Relaxed structures: BeCdSi2As4

A uniaxial stress strained BeCdSi2As4 along [001]. Positive strain is tensile. The atoms and the rest of the lattice relaxed, so that the only stress is the imposed one.

BeCdSi2As4 (I-4), relaxed in WC (GPAW):
{"group": "I-4", "cell": {"a": 5.577, "c": 10.923}, "sites": [["As", "8g", 0.2263, 0.2587, 0.1149], ["Be", "2a", 0, 0, 0], ["Cd", "2d", 0, 0.5, 0.75], ["Si", "2b", 0, 0, 0.5], ["Si", "2c", 0, 0.5, 0.25]]}

BeCdSi2As4 (I-4), relaxed in TPSSh (VASP):
{"group": "I-4", "cell": {"a": 5.605, "c": 10.942}, "sites": [["As", "8g", 0.2259, 0.2624, 0.1147], ["Be", "2a", 0, 0, 0], ["Cd", "2d", 0, 0.5, 0.75], ["Si", "2b", 0, 0, 0.5], ["Si", "2c", 0, 0.5, 0.25]]}

BeCdSi2As4 (I-4), -0.75% uniaxial strain along [001], relaxed in HSE06 (our DFT code):
{"group": "I-4", "cell": {"a": 5.604, "c": 10.844}, "sites": [["As", "8g", 0.226, 0.262, 0.1147], ["Be", "2a", 0, 0, 0], ["Cd", "2d", 0, 0.5, 0.75], ["Si", "2b", 0, 0, 0.5], ["Si", "2c", 0, 0.5, 0.25]]}

BeCdSi2As4 (I-4), -0.75% uniaxial strain along [001], relaxed in PBEsol (our DFT code):
{"group": "I-4", "cell": {"a": 5.58, "c": 10.82}, "sites": [["As", "8g", 0.2259, 0.2592, 0.1146], ["Be", "2a", 0, 0, 0], ["Cd", "2d", 0, 0.5, 0.75], ["Si", "2b", 0, 0, 0.5], ["Si", "2c", 0, 0.5, 0.25]]}

BeCdSi2As4 (I-4), -0.75% uniaxial strain along [001], relaxed in r2SCAN (our DFT code):
{"group": "I-4", "cell": {"a": 5.608, "c": 10.844}, "sites": [["As", "8g", 0.2264, 0.2621, 0.1148], ["Be", "2a", 0, 0, 0], ["Cd", "2d", 0, 0.5, 0.75], ["Si", "2b", 0, 0, 0.5], ["Si", "2c", 0, 0.5, 0.25]]}

BeCdSi2As4 (I-4), -0.75% uniaxial strain along [001], relaxed in WC (GPAW):
{"group": "I-4", "cell": {"a": 5.591, "c": 10.841}, "sites": [["As", "8g", 0.2263, 0.2589, 0.1148], ["Be", "2a", 0, 0, 0], ["Cd", "2d", 0, 0.5, 0.75], ["Si", "2b", 0, 0, 0.5], ["Si", "2c", 0, 0.5, 0.25]]}

BeCdSi2As4 (I-4), -0.75% uniaxial strain along [001], relaxed in TPSSh (VASP):
{"group": "I-4", "cell": {"a": 5.619, "c": 10.86}, "sites": [["As", "8g", 0.2259, 0.2626, 0.1146], ["Be", "2a", 0, 0, 0], ["Cd", "2d", 0, 0.5, 0.75], ["Si", "2b", 0, 0, 0.5], ["Si", "2c", 0, 0.5, 0.25]]}

BeCdSi2As4 (I-4), -1.5% uniaxial strain along [001], relaxed in HSE06 (our DFT code):
{"group": "I-4", "cell": {"a": 5.618, "c": 10.762}, "sites": [["As", "8g", 0.2261, 0.2622, 0.1146], ["Be", "2a", 0, 0, 0], ["Cd", "2d", 0, 0.5, 0.75], ["Si", "2b", 0, 0, 0.5], ["Si", "2c", 0, 0.5, 0.25]]}

BeCdSi2As4 (I-4), -1.5% uniaxial strain along [001], relaxed in PBEsol (our DFT code):
{"group": "I-4", "cell": {"a": 5.594, "c": 10.738}, "sites": [["As", "8g", 0.2259, 0.2594, 0.1145], ["Be", "2a", 0, 0, 0], ["Cd", "2d", 0, 0.5, 0.75], ["Si", "2b", 0, 0, 0.5], ["Si", "2c", 0, 0.5, 0.25]]}

BeCdSi2As4 (I-4), -1.5% uniaxial strain along [001], relaxed in r2SCAN (our DFT code):
{"group": "I-4", "cell": {"a": 5.622, "c": 10.762}, "sites": [["As", "8g", 0.2264, 0.2623, 0.1147], ["Be", "2a", 0, 0, 0], ["Cd", "2d", 0, 0.5, 0.75], ["Si", "2b", 0, 0, 0.5], ["Si", "2c", 0, 0.5, 0.25]]}

BeCdSi2As4 (I-4), -1.5% uniaxial strain along [001], relaxed in WC (GPAW):
{"group": "I-4", "cell": {"a": 5.605, "c": 10.759}, "sites": [["As", "8g", 0.2263, 0.2591, 0.1147], ["Be", "2a", 0, 0, 0], ["Cd", "2d", 0, 0.5, 0.75], ["Si", "2b", 0, 0, 0.5], ["Si", "2c", 0, 0.5, 0.25]]}

BeCdSi2As4 (I-4), -1.5% uniaxial strain along [001], relaxed in TPSSh (VASP):
{"group": "I-4", "cell": {"a": 5.633, "c": 10.778}, "sites": [["As", "8g", 0.2259, 0.2628, 0.1145], ["Be", "2a", 0, 0, 0], ["Cd", "2d", 0, 0.5, 0.75], ["Si", "2b", 0, 0, 0.5], ["Si", "2c", 0, 0.5, 0.25]]}

BeCdSi2As4 (I-4), -2.25% uniaxial strain along [001], relaxed in HSE06 (our DFT code):
{"group": "I-4", "cell": {"a": 5.632, "c": 10.68}, "sites": [["As", "8g", 0.2261, 0.2624, 0.1145], ["Be", "2a", 0, 0, 0], ["Cd", "2d", 0, 0.5, 0.75], ["Si", "2b", 0, 0, 0.5], ["Si", "2c", 0, 0.5, 0.25]]}

BeCdSi2As4 (I-4), -2.25% uniaxial strain along [001], relaxed in PBEsol (our DFT code):
{"group": "I-4", "cell": {"a": 5.609, "c": 10.656}, "sites": [["As", "8g", 0.2259, 0.2596, 0.1144], ["Be", "2a", 0, 0, 0], ["Cd", "2d", 0, 0.5, 0.75], ["Si", "2b", 0, 0, 0.5], ["Si", "2c", 0, 0.5, 0.25]]}

BeCdSi2As4 (I-4), -2.25% uniaxial strain along [001], relaxed in r2SCAN (our DFT code):
{"group": "I-4", "cell": {"a": 5.637, "c": 10.68}, "sites": [["As", "8g", 0.2264, 0.2625, 0.1147], ["Be", "2a", 0, 0, 0], ["Cd", "2d", 0, 0.5, 0.75], ["Si", "2b", 0, 0, 0.5], ["Si", "2c", 0, 0.5, 0.25]]}

BeCdSi2As4 (I-4), -2.25% uniaxial strain along [001], relaxed in WC (GPAW):
{"group": "I-4", "cell": {"a": 5.62, "c": 10.677}, "sites": [["As", "8g", 0.2264, 0.2593, 0.1146], ["Be", "2a", 0, 0, 0], ["Cd", "2d", 0, 0.5, 0.75], ["Si", "2b", 0, 0, 0.5], ["Si", "2c", 0, 0.5, 0.25]]}

BeCdSi2As4 (I-4), -2.25% uniaxial strain along [001], relaxed in TPSSh (VASP):
{"group": "I-4", "cell": {"a": 5.647, "c": 10.695}, "sites": [["As", "8g", 0.226, 0.263, 0.1144], ["Be", "2a", 0, 0, 0], ["Cd", "2d", 0, 0.5, 0.75], ["Si", "2b", 0, 0, 0.5], ["Si", "2c", 0, 0.5, 0.25]]}

BeCdSi2As4 (I-4), -2.25% uniaxial strain along [001], other dimensions held, relaxed in HSE06 (our DFT code):
{"group": "I-4", "cell": {"a": 5.591, "c": 10.68}, "sites": [["As", "8g", 0.2256, 0.2617, 0.1143], ["Be", "2a", 0, 0, 0], ["Cd", "2d", 0, 0.5, 0.75], ["Si", "2b", 0, 0, 0.5], ["Si", "2c", 0, 0.5, 0.25]]}

BeCdSi2As4 (I-4), -2.25% uniaxial strain along [001], other dimensions held, relaxed in PBEsol (our DFT code):
{"group": "I-4", "cell": {"a": 5.566, "c": 10.656}, "sites": [["As", "8g", 0.2255, 0.259, 0.1142], ["Be", "2a", 0, 0, 0], ["Cd", "2d", 0, 0.5, 0.75], ["Si", "2b", 0, 0, 0.5], ["Si", "2c", 0, 0.5, 0.25]]}

BeCdSi2As4 (I-4), -2.25% uniaxial strain along [001], other dimensions held, relaxed in r2SCAN (our DFT code):
{"group": "I-4", "cell": {"a": 5.595, "c": 10.68}, "sites": [["As", "8g", 0.226, 0.2619, 0.1145], ["Be", "2a", 0, 0, 0], ["Cd", "2d", 0, 0.5, 0.75], ["Si", "2b", 0, 0, 0.5], ["Si", "2c", 0, 0.5, 0.25]]}

BeCdSi2As4 (I-4), -2.25% uniaxial strain along [001], other dimensions held, relaxed in WC (GPAW):
{"group": "I-4", "cell": {"a": 5.577, "c": 10.677}, "sites": [["As", "8g", 0.2259, 0.2586, 0.1144], ["Be", "2a", 0, 0, 0], ["Cd", "2d", 0, 0.5, 0.75], ["Si", "2b", 0, 0, 0.5], ["Si", "2c", 0, 0.5, 0.25]]}

BeCdSi2As4 (I-4), -2.25% uniaxial strain along [001], other dimensions held, relaxed in TPSSh (VASP):
{"group": "I-4", "cell": {"a": 5.605, "c": 10.695}, "sites": [["As", "8g", 0.2255, 0.2624, 0.1143], ["Be", "2a", 0, 0, 0], ["Cd", "2d", 0, 0.5, 0.75], ["Si", "2b", 0, 0, 0.5], ["Si", "2c", 0, 0.5, 0.25]]}
